Relaxed structures: ZrTiSi4

In ZrTiSi4, a fraction x of the Ti atoms was replaced by Ta. Every composition used one cell of 12 atoms with 2 of these sites, and the atoms and the lattice relaxed.

ZrTiSi4 (Pm), relaxed in PBE (VASP):
{"group": "Pm", "cell": {"a": 3.623, "b": 3.626, "c": 7.346, "beta": 104.27}, "sites": [["Si", "1a", 0.2432, 0, 0.4861], ["Si", "1a", 0.5641, 0, 0.1282], ["Si", "1b", 0.4528, 0.5, 0.9057], ["Si", "1b", 0.7431, 0.5, 0.4864], ["Ti", "1b", 0.103, 0.5, 0.2059], ["Zr", "1a", 0.8937, 0, 0.7876]]}

ZrTaSi4 (Pm), relaxed in PBE (VASP):
{"group": "Pm", "cell": {"a": 3.639, "b": 3.638, "c": 7.441, "beta": 104.13}, "sites": [["Si", "1a", 0.4399, 0, 0.8803], ["Si", "1a", 0.7541, 0, 0.5084], ["Si", "1b", 0.2545, 0.5, 0.5088], ["Si", "1b", 0.5506, 0.5, 0.1006], ["Ta", "1b", 0.8933, 0.5, 0.7873], ["Zr", "1a", 0.1076, 0, 0.2146]]}
